TaZr2SiGe (Pmc21)

This crystal was derived from TaNb2Si2 (P4/mbm) by making a 4 + 4 superlattice of Si and Ge (100) planes (on the ordered crystal's own axes), then replacing Nb by Zr.

The geometry is from r2SCAN (VASP, 500 eV cutoff) under symmetry constraints. Values from PBEsol (GPAW) and the machine-learned potential PET-MAD-S 1.6 follow a separate relaxation.

Computing times, on virtual CPUs of a shared Intel Xeon server
Method | k-points | One run
r2SCAN (VASP) | 9×5×2 | not given
r2SCAN (GPAW) | 9×5×2 | 17 min on 8 CPUs
PBEsol (GPAW) | 9×5×2 | 6.3 min on 8 CPUs
PET-MAD-S 1.6 | n/a | under 1 s on 1 CPU
One run is the wall time to compute the 20-atom cell from scratch, at fixed geometry with those k-points, plus any analysis of its bands, orbitals and charges, which differs between methods.

The density of states is a broadened average over interpolated bands, and can be 20% or more from the value at the Fermi level itself.

The crystal is orthorhombic (Pmc21). Its primitive cell in extended XYZ format, in Å:
20
Lattice="0 -3.7674 0 -6.9101 0 0 0 0 -13.8268" pbc="T T T"
Ge -6.018 0 -11.287
Ge -0.897 0 -9.478
Ge -2.563 0 -5.997
Ge -4.352 0 -7.805
Si -6.038 0 -4.306
Si -0.867 0 -2.582
Si -2.583 0 -12.977
Si -4.322 0 -0.875
Zr -4.636 -1.884 -12.658
Zr -4.682 -1.884 -5.674
Zr -2.251 -1.884 -8.101
Zr -2.25 -1.884 -1.218
Zr -1.227 -1.884 -11.609
Zr -1.181 -1.884 -4.626
Zr -5.706 -1.884 -9.183
Zr -5.705 -1.884 -2.239
Ta -0.009 0 -0.032
Ta -6.902 0 -6.88
Ta -3.447 0 -10.403
Ta -3.464 0 -3.425

At 0 K, PET-MAD-S 1.6 finds no imaginary vibration in a supercell of 80 atoms.

Formation energy (eV/atom): r2SCAN gives −0.837, PBEsol gives −0.855, PET-MAD-S 1.6 gives −0.834
Volume per atom (Å³): r2SCAN gives 18.00, PBEsol gives 17.58, PET-MAD-S 1.6 gives 17.98
Bulk modulus (GPa): PET-MAD-S 1.6 gives 131
Density of states within 0.4 eV of E_F (states/eV per atom): r2SCAN gives 0.45, PBEsol gives 0.48

It has no band gap in r2SCAN, and the states at the Fermi level are mainly Zr d and Ta d.